Crystal record: Mn5NiSnGe (Amm2)

The starting structure is that of Mn3Sn (P6_3/mmc), with 1/2 of the Sn replaced by Ge and 1/6 of the Mn replaced by Ni in one ordered arrangement.

How was it computed?
We optimised the atoms and lattice with plane-wave PBE in VASP, keeping the symmetry. We then ran r2SCAN (VASP) on the result. For comparison we relaxed it with the machine-learned potential MACE-MPA-0.

Computing times, on virtual CPUs of a shared server
Method | k-points | One run
PBE (VASP) | 9×9×9 | 4.3 min on 8 CPUs
r2SCAN (VASP) | 9×9×9 | 9 min on 8 CPUs
MACE-MPA-0 | n/a | under 1 s on 1 CPU
One run is the wall time to compute the 8-atom cell from scratch, at fixed geometry with those k-points, plus any analysis of its bands, orbitals and charges, which differs between methods.

The formation energy's elemental references include antiferromagnetic fcc Mn. The spins were started parallel, and another order may lie lower.

What does the calculation predict?
Property | Method and value
Formation energy (eV/atom) | PBE gives 0.022, MACE-MPA-0 gives −0.016
Spin moment per atom (μB) | PBE gives 1.11, r2SCAN gives 1.91
Volume per atom (Å³) | PBE gives 12.92, MACE-MPA-0 gives 13.32
Bulk modulus (GPa) | MACE-MPA-0 gives 77

It has no band gap in PBE, and the states at the Fermi level are mainly Mn d. Local-orbital PBE in the program CP2K has no result, as it didn't converge within the allowed steps.

What is known of its stability?
At 0 K, MACE-MPA-0 finds no imaginary vibration in a supercell of 64 atoms. In PBE it is unstable against its elements.

Where are the atoms?
The crystal is orthorhombic (Amm2). Its primitive cell in fractional coordinates:
a, b, c = 4.208, 5.323, 5.323 Å; α, β, γ = 60.1°, 90°, 90°
Mn 0 0.1655 0.1655
Mn 0 0.1656 0.6822
Mn 0 0.6822 0.1656
Mn 0.5 0.8532 0.2961
Mn 0.5 0.2961 0.8532
Ni 0.5 0.8332 0.8332
Ge 0.5 0.3348 0.3348
Sn 0 0.6695 0.6695